Be8Ta3Ti (Fmmm)

Be8Ta3Ti was derived from Be2Hf (P6/mmm) by replacing 75% of the Hf by Zr in an ordered pattern, then replacing Zr by Ta, then replacing Hf by Ti.

How was it computed?
r2SCAN: meta-GGA DFT, gave the structure
HSE06: hybrid DFT, relaxed for itself
PBEsol: plane-wave DFT, relaxed for itself
PET-OMat-S: machine-learned potential, relaxed for itself

Computing times, on virtual CPUs of a shared AMD EPYC server
Method | k-points | One run
r2SCAN | 7×7×7 | 60 s on 1 CPU
PBEsol | 7×7×7 | 29 s on 1 CPU
HISS | 7×7×7 | 51 s on 6 CPUs
HSE06 | 7×7×7 | 46 s on 6 CPUs
PET-OMat-S | n/a | under 1 s on 1 CPU
One run is the wall time to compute the 12-atom cell from scratch, at fixed geometry with those k-points, plus any analysis of its bands, orbitals and charges, which differs between methods.

HSE06 tends to make a metal's bands too wide and its moments too large, so a GGA is often nearer to measurement. The density of states is a broadened average over interpolated bands, and can be 20% or more from the value at the Fermi level itself.

Where are the atoms?
{"space_group": "Fmmm (No. 69)", "abc_angstrom": [5.918, 7.301, 12.631], "angles": [90, 90, 90], "sites": [["Be", "16j", 0.25, 0.25, 0.083], ["Be", "16n", 0.2503, 0, 0.1664], ["Ta", "4a", 0, 0, 0], ["Ta", "8c", 0, 0.25, 0.25], ["Ti", "4b", 0, 0, 0.5]]}

What does the calculation predict?
Property | r2SCAN | HSE06 | PBEsol | PET-OMat-S
Formation energy (eV/atom) | −0.216 | −0.243 | −0.180 | −0.211
Volume per atom (Å³) | 11.37 | 11.30 | 11.22 | 11.45
Bulk modulus (GPa) | 165 | 169 | 165 | 153
Density of states within 0.4 eV of E_F (states/eV per atom) | 0.34 | 0.27 | 0.38 | n/a
Shear modulus (GPa) | 148 | 155 | 144 | 140
Debye temperature from elasticity (K) | 624 | 637 | 613 | 607

It has no band gap in r2SCAN, and the states at the Fermi level are mainly Ta d and Ti d. It has none in HISS or HSE06 either.

What is known of its stability?
At 0 K, PBEsol finds it unstable, with imaginary vibration at the zone centre (down to 57i cm⁻¹).